Trigonal Pd2TeSe6 from first principles

The starting structure is a calculated one from the Alexandria database (agm005786747).

r2SCAN: meta-GGA DFT (our DFT code), gave the structure
HSE06: hybrid DFT (our DFT code), at the r2SCAN geometry
PBEsol: plane-wave DFT (our DFT code), relaxed for itself
SevenNet-l3i5: machine-learned potential, relaxed for itself

Computing times, on virtual CPUs of a shared AMD EPYC server
Method | k-points | One run
r2SCAN (our DFT code) | 6×6×7 | 63 s on 1 CPU
r2SCAN (VASP) | 6×6×7 | not given
PBEsol (our DFT code) | 6×6×7 | 37 s on 1 CPU
r2SCAN+D3(BJ)-ATM (our DFT code) | 6×6×7 | 36 s on 1 CPU
HSE06 (our DFT code) | 6×6×7 | 62 s on 8 CPUs
HSE12s (our DFT code) | 6×6×7 | 67 s on 8 CPUs
SevenNet-l3i5 | n/a | under 1 s on 1 CPU
One run is the wall time to compute the 9-atom cell from scratch, at fixed geometry with those k-points, plus any analysis of its bands, orbitals and charges, which differs between methods.

HSE06 tends to make a metal's bands too wide and its moments too large, so a GGA is often nearer to measurement. The density of states is a broadened average over interpolated bands, and can be 20% or more from the value at the Fermi level itself.

The crystal is trigonal (P-31m). Its primitive cell in JSON:
{"lattice_angstrom": [[6.6504, 0.0, 0.0], [-3.3252, 5.7594, 0.0], [0.0, 0.0, 5.1794]], "species": ["Se", "Se", "Se", "Se", "Se", "Se", "Pd", "Pd", "Te"], "fractional": [[0.3591, 0.0, 0.2748], [0.6409, 0.0, 0.7252], [0.0, 0.3591, 0.2748], [0.0, 0.6409, 0.7252], [0.6409, 0.6409, 0.2748], [0.3591, 0.3591, 0.7252], [0.3333, 0.6667, 0.0], [0.6667, 0.3333, 0.0], [0.0, 0.0, 0.0]]}

At 0 K, PBEsol finds no imaginary vibration at the zone centre.

Property | r2SCAN | HSE06 | PBEsol | SevenNet-l3i5
Formation energy (eV/atom) | −0.167 | n/a | −0.219 | −0.175
Volume per atom (Å³) | 22.04 | n/a | 20.80 | 22.16
Bulk modulus (GPa) | n/a | n/a | 76 | 26
Density of states at E_F (states/eV per atom) | 0.43 | 0.35 | 0.46 | n/a
Shear modulus (GPa) | n/a | n/a | 29 | 8
Debye temperature from elasticity (K) | n/a | n/a | 242 | 131
Highest phonon at Γ (cm⁻¹) | n/a | n/a | 205 | 177

It has no band gap in r2SCAN, and the states at the Fermi level are mainly Se p and Pd d. It has none in HSE06 or HSE12s either.